Relaxed structures: Ti2CoCu2

In Ti2CoCu2, a fraction x of the Ti atoms was replaced by Al. Every composition used one cell of 10 atoms with 4 of these sites, and the atoms and the lattice relaxed.

Ti2CoCu2 (I4/mmm), relaxed in r2SCAN (VASP):
{"group": "I4/mmm", "cell": {"a": 3.07, "c": 13.854}, "sites": [["Co", "2a", 0, 0, 0], ["Cu", "4e", 0, 0, 0.2054], ["Ti", "4e", 0, 0, 0.3991]]}

Ti2CoCu2 (I4/mmm), relaxed in PBEsol (VASP):
{"group": "I4/mmm", "cell": {"a": 3.05, "c": 13.767}, "sites": [["Co", "2a", 0, 0, 0], ["Cu", "4e", 0, 0, 0.2053], ["Ti", "4e", 0, 0, 0.3996]]}

TiAlCoCu2 (Cmcm), spin-polarized, relaxed in PBEsol (VASP):
{"group": "Cmcm", "cell": {"a": 4.228, "b": 13.77, "c": 4.226}, "sites": [["Al", "4c", 0, 0.3521, 0.25], ["Co", "4c", 0, 0.2498, 0.75], ["Cu", "4c", 0, 0.0474, 0.75], ["Cu", "4c", 0, 0.4537, 0.75], ["Ti", "4c", 0, 0.1519, 0.25]]}

TiAl3Co2Cu4 (Amm2), spin-polarized, relaxed in PBEsol (VASP):
{"group": "Amm2", "cell": {"a": 4.172, "b": 4.176, "c": 13.852}, "sites": [["Al", "2a", 0, 0, 0.3988], ["Al", "2b", 0.5, 0, 0.0999], ["Al", "2b", 0.5, 0, 0.9019], ["Co", "2a", 0, 0, 0.0002], ["Co", "2b", 0.5, 0, 0.499], ["Cu", "2a", 0, 0, 0.202], ["Cu", "2a", 0, 0, 0.7998], ["Cu", "2b", 0.5, 0, 0.2985], ["Cu", "2b", 0.5, 0, 0.7029], ["Ti", "2a", 0, 0, 0.5971]]}

Al2CoCu2 (Fmmm), spin-polarized, relaxed in r2SCAN (VASP):
{"group": "Fmmm", "cell": {"a": 4.112, "b": 4.115, "c": 14.122}, "sites": [["Al", "8i", 0, 0, 0.4037], ["Co", "4a", 0, 0, 0], ["Cu", "8i", 0, 0, 0.1996]]}

Al2CoCu2 (Fmmm), spin-polarized, relaxed in PBEsol (VASP):
{"group": "Fmmm", "cell": {"a": 4.131, "b": 4.133, "c": 13.877}, "sites": [["Al", "8i", 0, 0, 0.4026], ["Co", "4a", 0, 0, 0], ["Cu", "8i", 0, 0, 0.1999]]}
